Relaxed structures: VSi3C4

Films of VSi3C4 with (11-20) faces were cut to different thicknesses. Each has the bulk's composition, and bare surfaces. Indices refer to the conventional cell of the ordered crystal (P3m1). The in-plane lattice was held at the bulk's, and all atoms relaxed.

The (11-20) surface of VSi3C4 (P3m1), 4.7 Å film, spin-polarized, relaxed in PBE:
24
Lattice="10.3712 0 0 0 5.3686 0 0 0 16.1066" pbc="T T F"
C 10.355 2.734 6.438
C 5.082 2.58 6.466
C 2.511 4.525 6.525
V 5.878 0.891 6.636
C 7.724 0.967 6.576
Si 8.602 2.532 6.723
Si 3.32 2.934 6.736
Si 0.75 4.337 6.702
Si 3.143 0.045 8.053
Si 8.427 0.031 8.053
C 10.346 0.077 8.053
C 2.522 1.828 8.053
Si 0.613 1.874 8.053
V 5.822 3.398 8.053
C 7.829 3.623 8.053
C 5.026 5.177 8.053
Si 8.602 2.532 9.383
Si 3.32 2.934 9.371
Si 0.75 4.337 9.404
V 5.878 0.891 9.471
C 7.724 0.967 9.53
C 5.082 2.58 9.64
C 2.511 4.525 9.581
C 10.355 2.734 9.668

The (11-20) surface of VSi3C4 (P3m1), 7.8 Å film, spin-polarized, relaxed in PBE:
40
Lattice="10.3712 0 0 0 5.3686 0 0 0 19.2132" pbc="T T F"
C 5.107 2.672 6.472
C 10.351 2.705 6.462
V 5.855 0.953 6.611
C 7.712 0.981 6.616
C 2.505 4.476 6.564
Si 8.603 2.529 6.774
Si 3.348 2.909 6.773
Si 0.753 4.292 6.752
Si 3.172 0.023 8.029
Si 8.441 0.02 8.039
C 10.357 0.042 8.028
Si 0.64 1.818 7.989
C 2.544 1.799 8.039
V 5.839 3.48 8.04
C 5.07 5.27 8.039
C 7.85 3.612 8.058
V 5.861 0.844 9.607
C 7.874 0.9 9.607
C 5.033 2.613 9.607
C 0.034 2.689 9.607
Si 3.154 2.721 9.607
Si 8.481 2.682 9.607
Si 0.639 4.497 9.607
C 2.543 4.527 9.607
Si 3.172 0.023 11.185
Si 8.441 0.02 11.174
C 10.357 0.042 11.185
Si 0.64 1.818 11.225
C 2.544 1.799 11.174
V 5.839 3.48 11.173
C 7.85 3.612 11.155
C 5.07 5.27 11.174
Si 8.603 2.529 12.439
Si 3.348 2.909 12.44
Si 0.753 4.292 12.461
V 5.855 0.953 12.603
C 7.712 0.981 12.597
C 2.505 4.476 12.649
C 5.107 2.672 12.741
C 10.351 2.705 12.752
